Computed properties of Li2GeWSe6 (R3)

This crystal was built from Li2GeMoS6 (R3; itself made from LiAsO3 by substitution) by replacing Mo by W, then replacing S by Se.

Method
PBEsol: plane-wave DFT (GPAW), gave the structure
PET-MAD-S 1.6: machine-learned potential, relaxed for itself

Computing times, on virtual CPUs of a shared server
Method | k-points | One run
PBEsol (GPAW) | 6×6×6 | 4.1 min on 2 CPUs
PET-MAD-S 1.6 | n/a | under 1 s on 1 CPU
One run is the wall time to compute the 10-atom cell from scratch, at fixed geometry with those k-points, plus any analysis of its bands, orbitals and charges, which differs between methods.

A machine-learned potential finds that this structure, once disturbed, distorts and gains at least 35 meV per atom.

Structure
The crystal is trigonal (R3). Its primitive cell in fractional coordinates:
a, b, c = 7.061, 7.061, 7.061 Å; α, β, γ = 54.74°, 54.74°, 54.74°
Li 0.1384 0.1384 0.1384
Li 0.8592 0.8592 0.8592
Se 0.5395 0.2843 0.9339
Se 0.2843 0.9339 0.5395
Se 0.0475 0.4708 0.7243
Se 0.4708 0.7243 0.0475
Se 0.7243 0.0475 0.4708
Se 0.9339 0.5395 0.2843
Ge 0.3561 0.3561 0.3561
W 0.6461 0.6461 0.6461

Li has 6 Se at 2.64 to 2.85 Å; Ge has 6 Se at 2.45 to 2.71 Å; W has 6 Se at 2.38 to 2.62 Å.

Stability
At 0 K, PET-MAD-S 1.6 finds a vibration that is very soft or unstable.

Properties
Formation energy (eV/atom): PBEsol gives −0.448, PET-MAD-S 1.6 gives −0.543
Volume per atom (Å³): PBEsol gives 21.84, PET-MAD-S 1.6 gives 22.14

It has no band gap in PBEsol.